Relaxed structures: Y2O3

Biaxial strain was applied to Y2O3 in the (001) plane. Positive strain is tensile. The atoms and the rest of the lattice relaxed, so that the only stress is the imposed one.

Y2O3 (Ia-3), -0.5% biaxial strain in the (001) plane, relaxed in PBE (Quantum ESPRESSO):
{"group": "Ibca", "cell": {"a": 10.606, "b": 10.606, "c": 10.71}, "sites": [["O", "16f", 0.0981, 0.1411, 0.6298], ["O", "16f", 0.1297, 0.0978, 0.3596], ["O", "16f", 0.1413, 0.1299, 0.9011], ["Y", "8a", 0, 0, 0], ["Y", "8c", 0.2174, 0, 0.75], ["Y", "8d", 0.25, 0.2173, 0.5], ["Y", "8e", 0, 0.25, 0.2825]]}

Y2O3 (Ia-3), -1% biaxial strain in the (001) plane, relaxed in PBE (Quantum ESPRESSO):
{"group": "Ibca", "cell": {"a": 10.552, "b": 10.552, "c": 10.763}, "sites": [["O", "16f", 0.098, 0.1414, 0.6298], ["O", "16f", 0.1295, 0.0973, 0.36], ["O", "16f", 0.1417, 0.13, 0.9005], ["Y", "8a", 0, 0, 0], ["Y", "8c", 0.2175, 0, 0.75], ["Y", "8d", 0.25, 0.2172, 0.5], ["Y", "8e", 0, 0.25, 0.2824]]}

Y2O3 (Ia-3), -1.5% biaxial strain in the (001) plane, relaxed in PBE (Quantum ESPRESSO):
{"group": "Ibca", "cell": {"a": 10.499, "b": 10.499, "c": 10.813}, "sites": [["O", "16f", 0.0978, 0.1417, 0.6297], ["O", "16f", 0.1293, 0.0968, 0.3604], ["O", "16f", 0.1422, 0.13, 0.9], ["Y", "8a", 0, 0, 0], ["Y", "8c", 0.2176, 0, 0.75], ["Y", "8d", 0.25, 0.2172, 0.5], ["Y", "8e", 0, 0.25, 0.2822]]}

Y2O3 (Ia-3), -1.5% biaxial strain in the (001) plane, other dimensions held, relaxed in PBE (Quantum ESPRESSO):
{"group": "Ibca", "cell": {"a": 10.499, "b": 10.499, "c": 10.659}, "sites": [["O", "16f", 0.0979, 0.1417, 0.6295], ["O", "16f", 0.1293, 0.0974, 0.3594], ["O", "16f", 0.1419, 0.1297, 0.9009], ["Y", "8a", 0, 0, 0], ["Y", "8c", 0.2177, 0, 0.75], ["Y", "8d", 0.25, 0.2175, 0.5], ["Y", "8e", 0, 0.25, 0.2822]]}
